Relaxed structures: VCo2Sn

In VCo2Sn, a fraction x of the V atoms was replaced by Ti. Every composition used one cell of 16 atoms with 4 of these sites, and the atoms and the lattice relaxed.

TiVCo4Sn2 (P4/mmm), spin-polarized, relaxed in PBEsol (VASP):
{"group": "P4/mmm", "cell": {"a": 4.212, "c": 5.993}, "sites": [["Co", "4i", 0, 0.5, 0.2528], ["Sn", "1b", 0, 0, 0.5], ["Sn", "1c", 0.5, 0.5, 0], ["Ti", "1a", 0, 0, 0], ["V", "1d", 0.5, 0.5, 0.5]]}
